Monoclinic Nb2Ta from first principles

Nb2Ta was built from Nb2W (I4/mmm) by replacing W by Ta.

Method
r2SCAN: meta-GGA DFT (our DFT code), gave the structure
HSE06: hybrid DFT (our DFT code), relaxed for itself
PBEsol: plane-wave DFT (our DFT code), relaxed for itself
MACE-MPA-0: machine-learned potential, relaxed for itself

Computing times, on virtual CPUs of a shared AMD EPYC server
Method | k-points | One run
r2SCAN (our DFT code) | 13×13×8 | 56 s on 1 CPU
r2SCAN (VASP) | 13×13×8 | not given
PBEsol (our DFT code) | 13×13×8 | 38 s on 1 CPU
r2SCAN+SOC (our DFT code) | 13×13×8 | 74 s on 2 CPUs
MS1 (VASP) | 13×13×8 | not given
HSE06 (our DFT code) | 11×11×7 | 40 s on 4 CPUs
MACE-MPA-0 | n/a | under 1 s on 1 CPU
PBEsol+DMFT (w2dynamics) | 12×12×8 | not given
One run is the wall time to compute the 3-atom cell from scratch, at fixed geometry with those k-points, plus any analysis of its bands, orbitals and charges, which differs between methods. DMFT's k-points and times are for primitive cells, which can have fewer atoms, and one run covers its bands and all the iterations of its loop.

To within 0.02 Å, the relaxed crystal has the higher symmetry I4/mmm. In a test of crystals so near a higher symmetry, about one in twenty had stopped over 1 meV per atom short of its minimum. The Fermi velocity is from interpolated bands, which at times puts it 10 to 20% too low. HSE06 tends to make a metal's bands too wide and its moments too large, so a GGA is often nearer to measurement. The density of states is a broadened average over interpolated bands, and can be 20% or more from the value at the Fermi level itself.

Structure
The crystal is monoclinic (C2/m). Its primitive cell in POSCAR format:
Nb2Ta
1.0
2.3342 -2.3304 -0.0074
2.3342 2.3304 -0.0074
-2.329 0 4.9743
Nb Ta
2 1
Direct
0.3316 0.3316 0.6636
0.6684 0.6684 0.3364
0 0 0

Stability
At 0 K, r2SCAN finds no imaginary vibration at the zone centre, though MACE-MPA-0 finds almost no stiffness against one strain.

Properties
Property | Method and value
Formation energy (eV/atom) | r2SCAN gives −0.003, HSE06 gives −0.004, PBEsol gives −0.006, MACE-MPA-0 gives 0.000
Volume per atom (Å³) | r2SCAN gives 18.01, HSE06 gives 17.93, PBEsol gives 17.55, MACE-MPA-0 gives 18.30
Bulk modulus (GPa) | HSE06 gives 189, PBEsol gives 191
Density of states at E_F (states/eV per atom) | r2SCAN gives 1.39, HSE06 gives 1.20, PBEsol gives 1.42
Shear modulus (GPa) | HSE06 gives 44, PBEsol gives 45
Debye temperature from elasticity (K) | HSE06 gives 254, PBEsol gives 256
Highest phonon at Γ (cm⁻¹) | r2SCAN gives 191, HSE06 gives 192, PBEsol gives 196, MACE-MPA-0 gives 180
Mean Fermi velocity (10⁵ m/s) | r2SCAN gives 4.8, HSE06 gives 5.4, PBEsol gives 4.7

It has no band gap in r2SCAN, and the states at the Fermi level are mainly Nb d and Ta d. It has none in HSE06 either. Dynamical mean-field theory (PBEsol+DMFT in w2dynamics; U = 3 eV and J = 0.48 eV on Nb d) describes the paramagnet at 600 K. Such results depend on U and J. The paramagnet is a Fermi liquid. It has a mass enhancement of 1.1 and no large unscreened d moment.